Relaxed structures: SnS

In SnS, one Sn atom in 16 was replaced by Ca, Rh or Ir. All runs used one cell of 32 atoms, in which the atoms and the lattice relaxed.

Ca substituting for Sn in SnS (Pnma), 1 in 16, relaxed in HSE06:
32
Lattice="-0.0182 0 -8.8308 -0.0091 -7.9674 -4.4154 -11.4281 0 -0.025" pbc="T T T"
Sn -4.331 -6.971 -11.586
S -1.689 -6.971 -11.162
S -9.754 -4.953 -11.018
Sn -7.217 -4.968 -10.54
Sn -1.364 -4.995 -9.416
S -3.957 -4.985 -8.934
S -3.999 -1.014 -8.902
S -7.477 -6.971 -8.805
S -7.487 -3.009 -8.753
Sn -10.013 -6.971 -8.276
Sn -10.052 -3.002 -8.223
Sn -4.36 -6.971 -7.25
Sn -4.356 -3.015 -7.196
S -1.791 -6.971 -6.693
S -1.762 -2.999 -6.693
S -9.745 -1.022 -6.603
S -9.682 -5.079 -6.449
Sn -7.208 -1.007 -6.125
Sn -7.079 -4.996 -6.015
Sn -1.473 -4.951 -4.999
Sn -1.355 -0.981 -5.001
S -3.989 -4.961 -4.487
S -3.948 -0.99 -4.519
S -7.298 -6.971 -4.328
S -7.478 -2.966 -4.338
Ca -10.052 -6.971 -4.115
Sn -10.043 -2.973 -3.807
Sn -4.347 -2.96 -2.78
S -1.753 -2.976 -2.278
S -9.673 -0.897 -2.033
Sn -7.07 -0.979 -1.599
Sn -1.464 -1.025 -0.584

Ca substituting for Sn in SnS (Pnma), 1 in 16, relaxed in PBEsol:
32
Lattice="-0.0238 0 -8.3449 -0.0119 -8.0071 -4.1725 -11.1794 0 -0.0311" pbc="T T T"
Sn -4.269 -7.006 -10.86
S -1.579 -7.006 -10.589
S -9.574 -4.993 -10.364
Sn -7.005 -5.002 -10.06
Sn -1.319 -5.023 -8.788
Sn -1.432 -1.069 -8.785
S -3.928 -5.012 -8.464
S -3.986 -1.018 -8.454
S -7.241 -7.006 -8.27
S -7.269 -3.014 -8.251
Sn -9.827 -7.006 -7.985
Sn -9.868 -3 -7.914
Sn -4.27 -7.006 -6.716
Sn -4.31 -3.019 -6.69
S -1.685 -2.99 -6.367
S -1.662 -7.006 -6.336
S -9.562 -1.013 -6.191
S -9.545 -5.076 -6.107
Sn -6.993 -1.004 -5.888
Sn -6.931 -5.03 -5.809
Sn -1.42 -4.936 -4.613
Sn -1.307 -0.982 -4.616
S -3.974 -4.988 -4.281
S -3.917 -0.994 -4.292
S -7.135 -7.006 -4.062
S -7.257 -2.991 -4.078
Ca -9.897 -7.006 -3.921
Sn -9.856 -3.005 -3.742
Sn -4.298 -2.986 -2.517
S -1.673 -3.016 -2.194
S -9.534 -0.929 -1.935
Sn -6.919 -0.975 -1.637

Ca substituting for Sn in SnS (Pnma), 1 in 16, relaxed in r2SCAN:
32
Lattice="-0.0232 0 -8.9393 -0.0116 -7.9523 -4.4697 -11.4254 0 -0.0318" pbc="T T T"
Sn -4.335 -6.958 -11.737
S -1.687 -6.958 -11.297
S -9.764 -4.95 -11.182
Sn -7.224 -4.961 -10.668
Sn -1.357 -4.984 -9.549
S -3.958 -4.976 -9.037
S -4 -1.012 -8.996
S -7.483 -6.958 -8.933
S -7.489 -3.01 -8.876
Sn -10.02 -6.958 -8.363
Sn -10.059 -3.006 -8.31
Sn -4.373 -6.958 -7.359
Sn -4.361 -3.013 -7.297
S -1.798 -6.958 -6.764
S -1.759 -2.998 -6.763
S -9.752 -1.015 -6.712
S -9.684 -5.071 -6.536
Sn -7.213 -1.004 -6.198
Sn -7.073 -4.985 -6.076
Sn -1.468 -4.947 -5.071
Sn -1.345 -0.98 -5.08
S -3.947 -0.988 -4.567
S -3.988 -4.952 -4.526
S -7.315 -6.958 -4.394
S -7.477 -2.954 -4.407
Ca -10.077 -6.958 -4.179
Sn -10.047 -2.958 -3.84
Sn -4.349 -2.952 -2.827
S -1.748 -2.967 -2.294
S -9.673 -0.893 -2.067
Sn -7.061 -0.98 -1.606
Sn -1.457 -1.017 -0.601

Ca substituting for Sn in SnS (Pnma), 1 in 16, relaxed in r2SCAN+rVV10:
32
Lattice="-0.0242 0 -8.7381 -0.0121 -7.9557 -4.369 -11.251 0 -0.0329" pbc="T T T"
Sn -4.295 -6.961 -11.444
S -1.628 -6.961 -11.055
S -9.621 -4.952 -10.907
Sn -7.075 -4.964 -10.457
Sn -1.313 -4.988 -9.299
Sn -1.441 -1.037 -9.292
S -3.92 -4.98 -8.84
S -3.967 -1.012 -8.806
S -7.332 -6.961 -8.718
S -7.347 -3.005 -8.672
Sn -9.887 -6.961 -8.236
Sn -9.927 -2.997 -8.166
Sn -4.32 -6.961 -7.151
Sn -4.33 -3.011 -7.1
S -1.734 -6.961 -6.612
S -1.717 -2.989 -6.623
S -9.609 -1.015 -6.538
S -9.564 -5.065 -6.404
Sn -7.062 -1.003 -6.088
Sn -6.954 -4.995 -5.978
Sn -1.429 -4.93 -4.923
Sn -1.301 -0.979 -4.93
S -3.908 -0.987 -4.471
S -3.955 -4.954 -4.437
S -7.211 -6.961 -4.285
S -7.335 -2.961 -4.303
Ca -9.984 -6.961 -4.084
Sn -9.915 -2.969 -3.797
Sn -4.318 -2.956 -2.731
S -1.705 -2.977 -2.254
S -9.552 -0.901 -2.035
Sn -6.942 -0.971 -1.609

Rh substituting for Sn in SnS (Pnma), 1 in 16, spin-polarized, relaxed in HSE06:
32
Lattice="0.0052 0 -9.3276 0.0026 -7.7746 -4.6638 -10.9227 0 0.0069" pbc="T T T"
Rh -10.263 -6.803 -12.898
Sn -3.911 -6.803 -12.289
S -1.348 -6.803 -11.642
S -9.437 -4.903 -11.574
Sn -6.864 -4.87 -11.127
Sn -1.14 -4.747 -9.921
S -3.733 -4.842 -9.487
S -7.065 -6.803 -9.36
S -7.149 -2.922 -9.314
S -3.496 -0.962 -9.277
Sn -9.616 -6.803 -8.84
Sn -9.673 -2.804 -8.667
Sn -4.166 -6.803 -7.785
Sn -4.044 -2.951 -7.658
S -1.567 -6.803 -7.195
S -9.355 -4.825 -7.096
S -1.5 -3.043 -6.967
S -9.44 -0.928 -6.91
Sn -6.866 -0.961 -6.463
Sn -6.984 -5.033 -6.126
Sn -0.941 -5.057 -5.391
Sn -1.142 -1.084 -5.258
S -3.736 -0.989 -4.823
S -7.151 -2.909 -4.65
S -3.499 -4.869 -4.613
S -8.041 -6.803 -4.497
Sn -9.676 -3.027 -4.003
Sn -4.047 -2.88 -2.994
S -9.357 -1.006 -2.433
S -1.502 -2.788 -2.304
Sn -6.986 -0.798 -1.462
Sn -0.943 -0.774 -0.727

Rh substituting for Sn in SnS (Pnma), 1 in 16, spin-polarized, relaxed in PBEsol:
32
Lattice="0.0176 0 -8.8226 0.0088 -7.7793 -4.4113 -10.7365 0 0.021" pbc="T T T"
Rh -10.086 -6.807 -12.171
Sn -3.926 -6.807 -11.562
S -1.348 -6.807 -10.964
S -9.269 -4.915 -10.901
Sn -6.656 -4.912 -10.626
Sn -1.167 -4.737 -9.26
S -3.76 -4.851 -9.007
S -6.849 -6.807 -8.804
S -6.901 -2.955 -8.77
S -3.504 -0.952 -8.835
Sn -9.432 -6.807 -8.457
Sn -9.461 -2.833 -8.28
Sn -4.138 -6.807 -7.244
Sn -4.046 -2.935 -7.156
S -1.503 -6.807 -6.888
S -9.185 -4.825 -6.67
S -1.466 -3.021 -6.645
S -9.278 -0.919 -6.489
Sn -6.665 -0.922 -6.215
Sn -6.759 -5.015 -5.848
Sn -0.882 -5.067 -5.038
Sn -1.176 -1.097 -4.849
S -3.769 -0.983 -4.595
S -3.513 -4.882 -4.424
S -6.91 -2.879 -4.359
S -7.855 -6.807 -4.183
Sn -9.47 -3.001 -3.869
Sn -4.055 -2.9 -2.744
S -9.194 -1.01 -2.259
S -1.475 -2.814 -2.234
Sn -6.768 -0.819 -1.436
Sn -0.891 -0.768 -0.627

Rh substituting for Sn in SnS (Pnma), 1 in 16, spin-polarized, relaxed in r2SCAN:
32
Lattice="0.0053 0 -9.4412 0.0026 -7.7742 -4.7206 -10.873 0 0.0072" pbc="T T T"
Rh -10.262 -6.802 -13.101
Sn -3.916 -6.802 -12.462
S -1.362 -6.802 -11.795
S -9.405 -4.913 -11.733
Sn -6.826 -4.866 -11.247
Sn -1.115 -4.745 -10.071
S -3.714 -4.846 -9.586
S -7.034 -6.802 -9.482
S -7.128 -2.932 -9.43
S -3.465 -0.963 -9.382
Sn -9.59 -6.802 -8.924
Sn -9.661 -2.806 -8.749
Sn -4.141 -6.802 -7.878
Sn -4.031 -2.953 -7.764
S -1.545 -6.802 -7.26
S -9.309 -4.827 -7.179
S -1.492 -3.047 -7.042
S -9.408 -0.918 -7.012
Sn -6.829 -0.964 -6.527
Sn -6.935 -5.024 -6.189
Sn -0.891 -5.073 -5.448
Sn -1.118 -1.085 -5.351
S -3.717 -0.985 -4.865
S -3.468 -4.868 -4.661
S -7.131 -2.899 -4.709
S -8.013 -6.802 -4.582
Sn -9.664 -3.025 -4.028
Sn -4.034 -2.878 -3.043
S -9.312 -1.004 -2.458
S -1.494 -2.783 -2.321
Sn -6.938 -0.806 -1.468
Sn -0.893 -0.758 -0.727

Rh substituting for Sn in SnS (Pnma), 1 in 16, spin-polarized, relaxed in r2SCAN+rVV10:
32
Lattice="0.0038 0 -9.2172 0.0019 -7.7545 -4.6086 -10.7631 0 0.0053" pbc="T T T"
Rh -10.156 -6.785 -12.782
Sn -3.933 -6.785 -12.146
S -1.373 -6.785 -11.498
S -9.298 -4.893 -11.432
Sn -6.712 -4.865 -11.02
Sn -1.135 -4.731 -9.785
S -3.729 -4.834 -9.373
S -6.923 -6.785 -9.241
S -7.001 -2.93 -9.194
S -3.481 -0.959 -9.182
Sn -9.488 -6.785 -8.759
Sn -9.543 -2.804 -8.576
Sn -4.141 -6.785 -7.648
Sn -4.043 -2.942 -7.548
S -1.529 -6.785 -7.121
S -9.208 -4.815 -7.003
S -1.488 -3.028 -6.896
S -9.3 -0.923 -6.823
Sn -6.714 -0.951 -6.412
Sn -6.812 -5.002 -6.073
Sn -0.881 -5.054 -5.308
Sn -1.137 -1.085 -5.176
S -3.73 -0.981 -4.764
S -3.483 -4.857 -4.574
S -7.003 -2.885 -4.586
S -7.887 -6.785 -4.458
Sn -9.545 -3.012 -3.967
Sn -4.045 -2.874 -2.939
S -9.21 -1.001 -2.395
S -1.49 -2.788 -2.287
Sn -6.814 -0.814 -1.464
Sn -0.883 -0.762 -0.699

Ir substituting for Sn in SnS (Pnma), 1 in 16, spin-polarized, relaxed in HSE06:
32
Lattice="0.0221 0 -8.6022 0.0111 -8.0094 -4.3011 -11.6518 0 0.0332" pbc="T T T"
Sn -4.469 -7.008 -11.216
S -9.873 -5.32 -11
S -1.854 -7.008 -10.861
Sn -7.376 -5.051 -10.273
Sn -1.417 -5.014 -9.129
Sn -1.496 -0.966 -8.993
S -3.984 -5.001 -8.632
S -7.702 -3.053 -8.554
S -4.063 -1.011 -8.643
S -7.779 -7.008 -8.476
Sn -10.242 -2.595 -8.373
Sn -10.322 -7.008 -7.889
Sn -4.351 -7.008 -6.953
Sn -4.358 -3.009 -6.892
S -9.885 -0.687 -6.699
S -1.786 -3.021 -6.48
S -1.8 -7.008 -6.431
Sn -7.387 -0.956 -5.972
Sn -7.076 -5.01 -5.91
S -9.727 -5.379 -5.816
Sn -1.428 -0.993 -4.828
Sn -1.507 -5.041 -4.692
S -4.074 -4.996 -4.342
S -7.713 -2.954 -4.253
S -3.995 -1.006 -4.331
S -7.254 -7.008 -4.242
Ir -9.734 -7.008 -4.078
Sn -10.253 -3.412 -4.072
Sn -4.369 -2.999 -2.591
S -1.797 -2.986 -2.179
Sn -7.087 -0.997 -1.609
S -9.738 -0.628 -1.515

Ir substituting for Sn in SnS (Pnma), 1 in 16, spin-polarized, relaxed in PBEsol:
32
Lattice="0.0258 0 -8.0008 0.0129 -8.0011 -4.0004 -11.4368 0 0.0362" pbc="T T T"
S -9.666 -5.333 -10.24
Sn -4.314 -7.001 -10.149
S -1.716 -7.001 -10.03
Sn -7.046 -5.029 -9.781
Sn -1.344 -4.941 -8.134
Sn -1.383 -0.893 -8.112
S -3.969 -4.987 -8.028
S -4.007 -0.985 -8.028
Sn -10.148 -7.001 -7.87
S -7.491 -7.001 -7.916
S -7.567 -3.093 -7.932
Sn -10.119 -2.691 -7.898
Sn -4.329 -7.001 -6.193
Sn -4.283 -2.99 -6.157
S -9.679 -0.668 -6.239
S -1.724 -7.001 -6.018
S -1.657 -3.023 -6.016
Sn -7.014 -4.978 -5.791
Sn -7.059 -0.972 -5.78
S -9.661 -5.333 -5.594
Sn -1.396 -5.108 -4.112
Sn -1.357 -1.06 -4.134
S -4.02 -5.016 -4.027
S -3.982 -1.013 -4.027
Ir -9.678 -7.001 -3.915
S -7.382 -7.001 -3.933
Sn -10.132 -3.309 -3.897
S -7.58 -2.908 -3.932
Sn -4.296 -3.011 -2.157
S -1.67 -2.978 -2.016
Sn -7.027 -1.022 -1.791
S -9.673 -0.668 -1.594

Ir substituting for Sn in SnS (Pnma), 1 in 16, spin-polarized, relaxed in r2SCAN:
32
Lattice="0.0247 0 -8.6681 0.0123 -8.0027 -4.3341 -11.6249 0 0.037" pbc="T T T"
Sn -4.461 -7.002 -11.307
S -9.865 -5.317 -11.097
S -1.833 -7.002 -10.94
Sn -7.359 -5.054 -10.342
Sn -1.391 -5.015 -9.209
Sn -1.472 -0.966 -9.061
S -3.966 -4.998 -8.689
S -4.049 -1.011 -8.695
S -7.674 -3.057 -8.624
S -7.767 -7.002 -8.547
Sn -10.226 -2.605 -8.434
Sn -10.319 -7.002 -7.934
Sn -4.341 -7.002 -7.014
Sn -4.347 -3.009 -6.948
S -9.877 -0.685 -6.763
S -1.782 -7.002 -6.461
S -1.768 -3.021 -6.517
Sn -7.372 -0.948 -6.008
S -9.718 -5.367 -5.861
Sn -7.051 -4.997 -5.949
Sn -1.403 -0.987 -4.875
Sn -1.484 -5.036 -4.727
S -4.061 -4.991 -4.36
S -3.978 -1.004 -4.354
S -7.252 -7.002 -4.283
S -7.686 -2.945 -4.29
Ir -9.732 -7.002 -4.116
Sn -10.238 -3.397 -4.1
Sn -4.359 -2.993 -2.614
S -1.78 -2.981 -2.183
Sn -7.064 -1.005 -1.615
S -9.73 -0.635 -1.527

Ir substituting for Sn in SnS (Pnma), 1 in 16, spin-polarized, relaxed in r2SCAN+rVV10:
32
Lattice="0.0201 0 -8.4538 0.01 -7.9899 -4.2269 -11.4281 0 0.0304" pbc="T T T"
Sn -4.396 -6.991 -10.967
S -9.724 -5.306 -10.81
S -1.772 -6.991 -10.662
Sn -7.189 -5.035 -10.142
Sn -1.336 -4.98 -8.923
Sn -1.412 -0.934 -8.782
S -3.923 -4.981 -8.482
S -4 -0.999 -8.479
S -7.531 -3.053 -8.399
S -7.579 -6.991 -8.35
Sn -10.084 -2.636 -8.235
Sn -10.159 -6.991 -7.875
Sn -4.295 -6.991 -6.799
Sn -4.298 -2.994 -6.725
S -9.734 -0.686 -6.583
S -1.709 -3.026 -6.362
S -1.728 -6.991 -6.319
Sn -6.945 -4.994 -5.855
Sn -7.199 -0.958 -5.915
S -9.606 -5.34 -5.779
Sn -1.346 -1.012 -4.696
Sn -1.422 -5.059 -4.555
S -4.01 -4.993 -4.252
S -3.933 -1.011 -4.255
S -7.173 -6.991 -4.165
S -7.541 -2.94 -4.172
Ir -9.631 -6.991 -4.045
Sn -10.094 -3.356 -4.008
Sn -4.308 -2.999 -2.498
S -1.719 -2.967 -2.135
Sn -6.955 -0.998 -1.628
S -9.616 -0.652 -1.552
